Computed properties of Co3Ni3Sn2 (Pm)

Co3Ni3Sn2 was derived from Co3Cu3Sn2 (Pm; itself made from Cu3Sn by substitution) by replacing Cu by Ni.

Structure relaxed by PBEsol in a DFT program. Also run on that structure: the hybrid HSE06 and the hybrid HISS. Relaxed separately: the machine-learned potential MACE-MPA-0.

Computing times, on virtual CPUs of a shared AMD EPYC server
Method | k-points | One run
PBEsol | 8×8×7 | 2.1 min on 2 CPUs
HSE06 | 7×7×6 | 2.5 min on 12 CPUs
HISS | 7×7×6 | 2.4 min on 12 CPUs
MACE-MPA-0 | n/a | under 1 s on 1 CPU
One run is the wall time to compute the 8-atom cell from scratch, at fixed geometry with those k-points, plus any analysis of its bands, orbitals and charges, which differs between methods.

HSE06 tends to make a metal's bands too wide and its moments too large, so a GGA is often nearer to measurement. HISS tends to make a metal's bands too wide and its moments too large, so a GGA is often nearer to measurement. HISS is a doubly range-separated hybrid on PBE, with exact exchange only at middle range. The density of states is a broadened average over interpolated bands, and can be 20% or more from the value at the Fermi level itself. Bulk Co3Ni3Sn2 was computed with parallel spins. At its relaxed geometry under PBEsol, one antiparallel start ends within 15 meV per magnetic atom, so the true order is left open.

The crystal is monoclinic (Pm). Its primitive cell in fractional coordinates:
a, b, c = 4.513, 4.197, 5.25 Å; α, β, γ = 90°, 89.91°, 90°
Co 0.838 0 0.2503
Co 0.8471 0 0.7474
Co 0.155 0.5 0.7489
Ni 0.6949 0.5 0.997
Ni 0.1594 0.5 0.2523
Ni 0.3072 0 0.5039
Sn 0.6582 0.5 0.4965
Sn 0.3402 0 0.0037

Property | Method and value
Formation energy (eV/atom) | PBEsol gives −0.053, MACE-MPA-0 gives −0.025
Spin moment per atom (μB) | PBEsol gives 0.46, HSE06 gives 0.72, HISS gives 0.71
Volume per atom (Å³) | PBEsol gives 12.43, MACE-MPA-0 gives 13.00
Bulk modulus (GPa) | MACE-MPA-0 gives 164
Density of states at E_F (states/eV per atom) | PBEsol gives 1.30, HSE06 gives 0.29, HISS gives 0.26

It has no band gap in PBEsol, and the states at the Fermi level are mainly Co d and Ni d. It has none in HSE06 or HISS either. r2SCAN in a DFT program has no result, as it relaxes the crystal to another structure.

At 0 K, MACE-MPA-0 finds no imaginary vibration in a supercell of 64 atoms.